Relaxed structures: ZrMo3S6Te2

One point defect at a time was put into ZrMo3S6Te2: Mo vacancy (site 3 of 3); Mo-on-Te antisite (site 1 of 2). The perfect cell has 36 atoms. Its lattice was held, and the atoms relaxed.

ZrMo3S6Te2 (P3m1), relaxed in r2SCAN+rVV10 (VASP):
{"group": "P3m1", "cell": {"a": 3.363, "c": 25.465}, "sites": [["Mo", "1b", "1/3", "2/3", 0.8705], ["Mo", "1c", "2/3", "1/3", 0.1325], ["Mo", "1c", "2/3", "1/3", 0.6367], ["S", "1b", "1/3", "2/3", 0.1897], ["S", "1b", "1/3", "2/3", 0.6936], ["S", "1c", "2/3", "1/3", 0.3084], ["S", "1c", "2/3", "1/3", 0.4358], ["S", "1c", "2/3", "1/3", 0.8116], ["S", "1c", "2/3", "1/3", 0.9293], ["Te", "1b", "1/3", "2/3", 0.0581], ["Te", "1b", "1/3", "2/3", 0.5621], ["Zr", "1b", "1/3", "2/3", 0.3716]]}

A neutral Mo vacancy (site 3 of 3) in ZrMo3S6Te2 (P3m1), 36-atom cell, relaxed in r2SCAN+rVV10 (VASP):
{"group": "P31m", "cell": {"a": 5.825, "c": 25.465}, "sites": [["Mo", "1a", 0, 0, 0.8684], ["Mo", "2b", "1/3", "2/3", 0.3553], ["Mo", "2b", "1/3", "2/3", 0.8684], ["Mo", "3c", 0, 0.3334, 0.1296], ["S", "1a", 0, 0, 0.0708], ["S", "1a", 0, 0, 0.1885], ["S", "1a", 0, 0, 0.5655], ["S", "1a", 0, 0, 0.6931], ["S", "2b", "1/3", "2/3", 0.0708], ["S", "2b", "1/3", "2/3", 0.1885], ["S", "2b", "1/3", "2/3", 0.566], ["S", "2b", "1/3", "2/3", 0.6933], ["S", "3c", 0, 0.3333, 0.8112], ["S", "3c", 0, 0.3414, 0.3055], ["Te", "3c", 0, 0.3333, 0.9428], ["Te", "3c", 0, 0.34, 0.436], ["Zr", "3c", 0, 0.3334, 0.6299]]}

A neutral Mo vacancy (site 3 of 3) in ZrMo3S6Te2 (P3m1), 36-atom cell, relaxed in rev-vdW-DF2 (Quantum ESPRESSO):
{"group": "P31m", "cell": {"a": 5.817, "c": 25.281}, "sites": [["Mo", "1a", 0, 0, 0.8677], ["Mo", "2b", "1/3", "2/3", 0.3562], ["Mo", "2b", "1/3", "2/3", 0.8677], ["Mo", "3c", 0, 0.3335, 0.1296], ["S", "1a", 0, 0, 0.07], ["S", "1a", 0, 0, 0.1893], ["S", "1a", 0, 0, 0.564], ["S", "1a", 0, 0, 0.6934], ["S", "2b", "1/3", "2/3", 0.0699], ["S", "2b", "1/3", "2/3", 0.1893], ["S", "2b", "1/3", "2/3", 0.5646], ["S", "2b", "1/3", "2/3", 0.6937], ["S", "3c", 0, 0.3333, 0.8099], ["S", "3c", 0, 0.339, 0.3055], ["Te", "3c", 0, 0.3333, 0.9438], ["Te", "3c", 0, 0.3363, 0.4381], ["Zr", "3c", 0, 0.3334, 0.6294]]}

A neutral Mo-on-Te antisite (site 1 of 2) in ZrMo3S6Te2 (P3m1), 36-atom cell, relaxed in r2SCAN+rVV10 (VASP):
{"group": "P31m", "cell": {"a": 5.825, "c": 25.465}, "sites": [["Mo", "1a", 0, 0, 0.1275], ["Mo", "1a", 0, 0, 0.9422], ["Mo", "2b", "1/3", "2/3", 0.1265], ["Mo", "3c", 0, 0.6667, 0.3622], ["Mo", "3c", 0, 0.6934, 0.8712], ["S", "1a", 0, 0, 0.3051], ["S", "1a", 0, 0, 0.8079], ["S", "2b", "1/3", "2/3", 0.3052], ["S", "2b", "1/3", "2/3", 0.8162], ["S", "3c", 0, 0.6654, 0.1856], ["S", "3c", 0, 0.6661, 0.5646], ["S", "3c", 0, 0.667, 0.6922], ["S", "3c", 0, 0.6703, 0.0681], ["Te", "1a", 0, 0, 0.4369], ["Te", "2b", "1/3", "2/3", 0.4369], ["Te", "2b", "1/3", "2/3", 0.9465], ["Zr", "1a", 0, 0, 0.6283], ["Zr", "2b", "1/3", "2/3", 0.629]]}

A neutral Mo-on-Te antisite (site 1 of 2) in ZrMo3S6Te2 (P3m1), 36-atom cell, relaxed in rev-vdW-DF2 (Quantum ESPRESSO):
{"group": "P31m", "cell": {"a": 5.817, "c": 25.281}, "sites": [["Mo", "1a", 0, 0, 0.1281], ["Mo", "1a", 0, 0, 0.9425], ["Mo", "2b", "1/3", "2/3", 0.1271], ["Mo", "3c", 0, 0.6666, 0.3624], ["Mo", "3c", 0, 0.6934, 0.8702], ["S", "1a", 0, 0, 0.3048], ["S", "1a", 0, 0, 0.8061], ["S", "2b", "1/3", "2/3", 0.3048], ["S", "2b", "1/3", "2/3", 0.8147], ["S", "3c", 0, 0.6654, 0.1871], ["S", "3c", 0, 0.6664, 0.6923], ["S", "3c", 0, 0.6666, 0.563], ["S", "3c", 0, 0.6702, 0.0679], ["Te", "1a", 0, 0, 0.4389], ["Te", "2b", "1/3", "2/3", 0.4389], ["Te", "2b", "1/3", "2/3", 0.9475], ["Zr", "1a", 0, 0, 0.628], ["Zr", "2b", "1/3", "2/3", 0.6282]]}
